Relaxed structures: ZnGeO3

In ZnGeO3, one Zn atom in 8 was replaced by Be, W or Ir. All runs used one cell of 40 atoms, in which the atoms and the lattice relaxed.

Be substituting for Zn in ZnGeO3 (R-3), 1 in 8, relaxed in r2SCAN:
{"group": "R3", "cell": {"a": 9.869, "c": 13.933}, "sites": [["Be", "3a", 0, 0, 0.0857], ["Ge", "3a", 0, 0, 0.3422], ["Ge", "3a", 0, 0, 0.6561], ["Ge", "9b", 0.0002, 0.5029, 0.658], ["Ge", "9b", 0.1673, 0.8327, 0.677], ["O", "9b", 0.0054, 0.1655, 0.0738], ["O", "9b", 0.0057, 0.6893, 0.0781], ["O", "9b", 0.0145, 0.1613, 0.744], ["O", "9b", 0.0205, 0.3488, 0.5945], ["O", "9b", 0.0208, 0.8462, 0.5918], ["O", "9b", 0.1519, 0.6748, 0.589], ["O", "9b", 0.1607, 0.1481, 0.2629], ["O", "9b", 0.179, 0.0251, 0.4135], ["Zn", "3a", 0, 0, 0.8638], ["Zn", "9b", 0.002, 0.503, 0.1338], ["Zn", "9b", 0.0069, 0.5035, 0.8676]]}

Be substituting for Zn in ZnGeO3 (R-3), 1 in 8, relaxed in PBEsol:
{"group": "R3", "cell": {"a": 9.9, "c": 13.907}, "sites": [["Be", "3a", 0, 0, 0.086], ["Ge", "3a", 0, 0, 0.3424], ["Ge", "3a", 0, 0, 0.6561], ["Ge", "9b", 0.0002, 0.5029, 0.6578], ["Ge", "9b", 0.1673, 0.3347, 0.6772], ["O", "9b", 0.0058, 0.1656, 0.0742], ["O", "9b", 0.0061, 0.6895, 0.0789], ["O", "9b", 0.0142, 0.1608, 0.7446], ["O", "9b", 0.0204, 0.3484, 0.5938], ["O", "9b", 0.021, 0.846, 0.5912], ["O", "9b", 0.1522, 0.6753, 0.5883], ["O", "9b", 0.1604, 0.1478, 0.2621], ["O", "9b", 0.1791, 0.4873, 0.0808], ["Zn", "3a", 0, 0, 0.8647], ["Zn", "9b", 0.0019, 0.5028, 0.1331], ["Zn", "9b", 0.0064, 0.5035, 0.8683]]}

Be substituting for Zn in ZnGeO3 (R-3), 1 in 8, relaxed in r2SCAN+D3(BJ):
{"group": "R3", "cell": {"a": 9.846, "c": 13.861}, "sites": [["Be", "3a", 0, 0, 0.087], ["Ge", "3a", 0, 0, 0.342], ["Ge", "3a", 0, 0, 0.656], ["Ge", "9b", 0.0001, 0.5029, 0.6578], ["Ge", "9b", 0.1673, 0.8326, 0.6773], ["O", "9b", 0.0054, 0.1657, 0.0744], ["O", "9b", 0.0059, 0.6892, 0.0783], ["O", "9b", 0.0145, 0.1613, 0.7443], ["O", "9b", 0.0207, 0.3487, 0.5943], ["O", "9b", 0.0207, 0.8461, 0.5916], ["O", "9b", 0.1521, 0.6748, 0.5889], ["O", "9b", 0.1606, 0.1478, 0.2622], ["O", "9b", 0.1789, 0.025, 0.4134], ["Zn", "3a", 0, 0, 0.8637], ["Zn", "9b", 0.0021, 0.5029, 0.1341], ["Zn", "9b", 0.0069, 0.5034, 0.8673]]}

W substituting for Zn in ZnGeO3 (R-3), 1 in 8, spin-polarized, relaxed in r2SCAN:
{"group": "R3", "cell": {"a": 10.01, "c": 14.043}, "sites": [["Ge", "3a", 0, 0, 0.3566], ["Ge", "3a", 0, 0, 0.6583], ["Ge", "9b", 0.0007, 0.5004, 0.3407], ["Ge", "9b", 0.0019, 0.5021, 0.6554], ["O", "9b", 0.0055, 0.1817, 0.0718], ["O", "9b", 0.0076, 0.6882, 0.0729], ["O", "9b", 0.0155, 0.1606, 0.7418], ["O", "9b", 0.0193, 0.3482, 0.5909], ["O", "9b", 0.0243, 0.8511, 0.59], ["O", "9b", 0.1511, 0.6748, 0.5874], ["O", "9b", 0.1554, 0.1469, 0.2588], ["O", "9b", 0.1784, 0.4878, 0.0791], ["W", "3a", 0, 0, 0.1502], ["Zn", "3a", 0, 0, 0.8698], ["Zn", "9b", 0.1673, 0.8287, 0.4641], ["Zn", "9b", 0.1708, 0.3433, 0.2022]]}

W substituting for Zn in ZnGeO3 (R-3), 1 in 8, spin-polarized, relaxed in PBEsol:
{"group": "R3", "cell": {"a": 10.04, "c": 14.005}, "sites": [["Ge", "3a", 0, 0, 0.358], ["Ge", "3a", 0, 0, 0.6581], ["Ge", "9b", 0.0007, 0.5008, 0.3409], ["Ge", "9b", 0.0018, 0.5018, 0.6549], ["O", "9b", 0.0055, 0.1795, 0.0726], ["O", "9b", 0.0086, 0.6881, 0.0734], ["O", "9b", 0.0156, 0.1604, 0.7427], ["O", "9b", 0.0194, 0.3475, 0.5902], ["O", "9b", 0.0241, 0.8506, 0.5894], ["O", "9b", 0.1513, 0.6752, 0.5864], ["O", "9b", 0.1535, 0.1456, 0.2576], ["O", "9b", 0.1771, 0.4863, 0.0803], ["W", "3a", 0, 0, 0.15], ["Zn", "3a", 0, 0, 0.8703], ["Zn", "9b", 0.1677, 0.8287, 0.4638], ["Zn", "9b", 0.1709, 0.3427, 0.2024]]}

W substituting for Zn in ZnGeO3 (R-3), 1 in 8, spin-polarized, relaxed in r2SCAN+D3(BJ):
{"group": "R3", "cell": {"a": 9.987, "c": 13.977}, "sites": [["Ge", "3a", 0, 0, 0.3568], ["Ge", "3a", 0, 0, 0.658], ["Ge", "9b", 0.0008, 0.5005, 0.3409], ["Ge", "9b", 0.0019, 0.502, 0.6552], ["O", "9b", 0.0056, 0.1821, 0.0721], ["O", "9b", 0.0077, 0.6884, 0.0733], ["O", "9b", 0.0154, 0.1605, 0.7421], ["O", "9b", 0.0193, 0.3481, 0.5905], ["O", "9b", 0.0243, 0.851, 0.5898], ["O", "9b", 0.1512, 0.6748, 0.5872], ["O", "9b", 0.1555, 0.1472, 0.2588], ["O", "9b", 0.1782, 0.4877, 0.0793], ["W", "3a", 0, 0, 0.1501], ["Zn", "3a", 0, 0, 0.8692], ["Zn", "9b", 0.1673, 0.8288, 0.4645], ["Zn", "9b", 0.1708, 0.3431, 0.2017]]}

Ir substituting for Zn in ZnGeO3 (R-3), 1 in 8, relaxed in r2SCAN:
{"group": "R3", "cell": {"a": 9.992, "c": 13.942}, "sites": [["Ge", "3a", 0, 0, 0.3537], ["Ge", "3a", 0, 0, 0.6575], ["Ge", "9b", 0, 0.5006, 0.3421], ["Ge", "9b", 0.0027, 0.5021, 0.6552], ["Ir", "3a", 0, 0, 0.1516], ["O", "9b", 0.0066, 0.1825, 0.0733], ["O", "9b", 0.0084, 0.6875, 0.0733], ["O", "9b", 0.0155, 0.1604, 0.7425], ["O", "9b", 0.0201, 0.348, 0.5908], ["O", "9b", 0.0238, 0.85, 0.59], ["O", "9b", 0.1515, 0.6751, 0.5876], ["O", "9b", 0.1546, 0.1472, 0.2577], ["O", "9b", 0.1778, 0.0236, 0.4114], ["Zn", "3a", 0, 0, 0.8694], ["Zn", "9b", 0.1678, 0.8303, 0.4648], ["Zn", "9b", 0.1695, 0.3412, 0.2005]]}

Ir substituting for Zn in ZnGeO3 (R-3), 1 in 8, relaxed in PBEsol:
{"group": "R3", "cell": {"a": 10.031, "c": 13.887}, "sites": [["Ge", "3a", 0, 0, 0.3544], ["Ge", "3a", 0, 0, 0.6574], ["Ge", "9b", 0.0029, 0.5023, 0.6546], ["Ge", "9b", 0.166, 0.8324, 0.6761], ["Ir", "3a", 0, 0, 0.1518], ["O", "9b", 0.007, 0.1806, 0.0746], ["O", "9b", 0.0094, 0.6871, 0.0734], ["O", "9b", 0.0155, 0.1602, 0.7435], ["O", "9b", 0.0206, 0.3478, 0.5906], ["O", "9b", 0.0243, 0.8501, 0.5892], ["O", "9b", 0.1519, 0.6756, 0.5867], ["O", "9b", 0.1525, 0.1467, 0.2556], ["O", "9b", 0.1783, 0.4876, 0.0787], ["Zn", "3a", 0, 0, 0.8701], ["Zn", "9b", 0.168, 0.8305, 0.4645], ["Zn", "9b", 0.1699, 0.3424, 0.2011]]}

Ir substituting for Zn in ZnGeO3 (R-3), 1 in 8, relaxed in r2SCAN+D3(BJ):
{"group": "R3", "cell": {"a": 9.967, "c": 13.881}, "sites": [["Ge", "3a", 0, 0, 0.3539], ["Ge", "3a", 0, 0, 0.6573], ["Ge", "9b", 0.0001, 0.5006, 0.3423], ["Ge", "9b", 0.0027, 0.502, 0.655], ["Ir", "3a", 0, 0, 0.1514], ["O", "9b", 0.0067, 0.1829, 0.0735], ["O", "9b", 0.0084, 0.6877, 0.0737], ["O", "9b", 0.0154, 0.1603, 0.7427], ["O", "9b", 0.02, 0.3479, 0.5905], ["O", "9b", 0.0237, 0.85, 0.5897], ["O", "9b", 0.1516, 0.6751, 0.5875], ["O", "9b", 0.1549, 0.1475, 0.2578], ["O", "9b", 0.1778, 0.0234, 0.4116], ["Zn", "3a", 0, 0, 0.8689], ["Zn", "9b", 0.1677, 0.8304, 0.4652], ["Zn", "9b", 0.1695, 0.341, 0.2001]]}
